Y2CoIr2Pd (C2/m)

Y2CoIr2Pd was built from Y2Ir3Rh (R-3m) by replacing 33.3% of the Ir by Co in an ordered pattern, then replacing Rh by Pd.

We optimised the atoms and lattice with plane-wave r2SCAN in our DFT code, keeping the symmetry. For comparison we relaxed it with the hybrid HSE06 (our DFT code), PBEsol (our DFT code) and the machine-learned potential MACE-MPA-0.

Computing times, on virtual CPUs of a shared Intel Xeon server
Method | k-points | One run
r2SCAN (our DFT code) | 9×9×9 | 3 min on 4 CPUs
r2SCAN (VASP) | 9×9×9 | not given
PBEsol (our DFT code) | 9×9×9 | 2.5 min on 2 CPUs
r2SCAN (our DFT code, second run) | 9×9×9 | 3.6 min on 2 CPUs
HSE06 (our DFT code) | 7×7×7 | 2.9 min on 8 CPUs
HISS (our DFT code) | 7×7×7 | 3.9 min on 8 CPUs
MACE-MPA-0 | n/a | under 1 s on 1 CPU
PBEsol+DMFT (w2dynamics) | 8×8×8 | not given
One run is the wall time to compute the 6-atom cell from scratch, at fixed geometry with those k-points, plus any analysis of its bands, orbitals and charges, which differs between methods. DMFT's k-points and times are for primitive cells, which can have fewer atoms, and one run covers its bands and all the iterations of its loop.

r2SCAN tends to overstate a metal's moments. HSE06 tends to make a metal's bands too wide and its moments too large, so a GGA is often nearer to measurement. The density of states is a broadened average over interpolated bands, and can be 20% or more from the value at the Fermi level itself. Bulk Y2CoIr2Pd was computed with parallel spins. At its relaxed geometry under PBEsol, the lower of two antiparallel starts ends about 20 meV per magnetic atom lower, so the moment, gap and stability given are not the ground state's. That test may not hold for r2SCAN, which finds much larger moments.

The crystal is monoclinic (C2/m). Its primitive cell in extended XYZ format, in Å:
6
Lattice="2.7168 1.4949 4.4942 -2.7168 1.4949 4.4942 0 -2.8356 4.436" pbc="T T T"
Y 0 0.047 5.093
Y 0 0.107 8.331
Pd 0 0 0
Co 0 -1.418 2.218
Ir 1.358 0.747 2.247
Ir -1.358 0.747 2.247

Property | r2SCAN | HSE06 | PBEsol | MACE-MPA-0
Formation energy (eV/atom) | −0.716 | −0.814 | −0.644 | −0.638
Spin moment per atom (μB) | 0.36 | 0.41 | 0.22 | n/a
Volume per atom (Å³) | 17.55 | 17.69 | 16.92 | 17.88
Bulk modulus (GPa) | n/a | n/a | n/a | 135
Density of states at E_F (states/eV per atom) | 0.59 | 0.37 | 0.95 | n/a

It has no band gap in r2SCAN. It has none in HSE06 or HISS either. Dynamical mean-field theory (PBEsol+DMFT in w2dynamics; U = 7.3 eV and J = 0.88 eV on Co d; U = 5.1 eV and J = 0.7 eV on Pd d) describes the paramagnet at 600 K. Such results depend on U and J. The paramagnet is a metal whose quasiparticles are damped, so its mass enhancement is rough. It has a mass enhancement of 2.0 and unscreened d moments of up to 1.0 μB.

At 0 K, MACE-MPA-0 finds no imaginary vibration in a supercell of 48 atoms.